Tetragonal V2CoNi5 from first principles

V2CoNi5 was modelled from VCo3 (Pm-3m) by replacing 83.3% of the Co by Ni in an ordered pattern.

The geometry is from r2SCAN (500 eV cutoff) under symmetry constraints. Values from PBEsol and the machine-learned potential SevenNet-l3i5 follow a separate relaxation.

Computing times, on virtual CPUs of a shared Intel Xeon server
Method | k-points | One run
r2SCAN | 10×10×10 | 3 min on 2 CPUs
PBEsol | 10×10×10 | 3.4 min on 1 CPU
r2SCAN (second run) | 10×10×10 | 3.3 min on 1 CPU
SevenNet-l3i5 | n/a | 1.4 s on 1 CPU
PBEsol+DMFT (w2dynamics) | 12×12×12 | not given
One run is the wall time to compute the 8-atom cell from scratch, at fixed geometry with those k-points, plus any analysis of its bands, orbitals and charges, which differs between methods. DMFT's k-points and times are for primitive cells, which can have fewer atoms, and one run covers its bands and all the iterations of its loop.

r2SCAN tends to overstate a metal's moments. The density of states is a broadened average over interpolated bands, and can be 20% or more from the value at the Fermi level itself. Bulk V2CoNi5 was computed with parallel spins. At its relaxed geometry under PBEsol, one antiparallel start ends within 15 meV per magnetic atom, so the true order is left open. That test may not hold for r2SCAN, which finds much larger moments.

data_V2CoNi5
_symmetry_space_group_name_H-M 'I4/mmm'
_symmetry_Int_Tables_number 139
_cell_length_a 4.951
_cell_length_b 4.951
_cell_length_c 7.147
_cell_angle_alpha 90
_cell_angle_beta 90
_cell_angle_gamma 90
loop_
_atom_site_label
_atom_site_fract_x
_atom_site_fract_y
_atom_site_fract_z
V1 0 0.5 0
Ni1 0.25 0.25 0.25
Ni2 0 0 0
Co1 0 0 0.5

Property | Method and value
Formation energy (eV/atom) | PBEsol gives −0.207, SevenNet-l3i5 gives −0.197
Spin moment per atom (μB) | PBEsol gives 0.12
Volume per atom (Å³) | PBEsol gives 10.74, SevenNet-l3i5 gives 11.19
Bulk modulus (GPa) | PBEsol gives 244, SevenNet-l3i5 gives 231
Density of states within 0.4 eV of E_F (states/eV per atom) | PBEsol gives 1.16

The hybrid HSE06 in a DFT program has no result, as its electronic state failed the program's own checks. Dynamical mean-field theory (PBEsol+DMFT in w2dynamics; U = 7.3 eV and J = 0.88 eV on Co d; U = 8.5 eV and J = 0.93 eV on Ni d; U = 4.9 eV and J = 0.64 eV on V d) describes the paramagnet at 600 K. Such results depend on U and J. The paramagnet is a Fermi liquid. It has a mass enhancement of 1.5 and no large unscreened d moment.

At 0 K, SevenNet-l3i5 finds no imaginary vibration in a supercell of 64 atoms. Its r2SCAN energy of mixing from VCo3 and VNi3 in the Pm-3m structure is −17 meV/atom.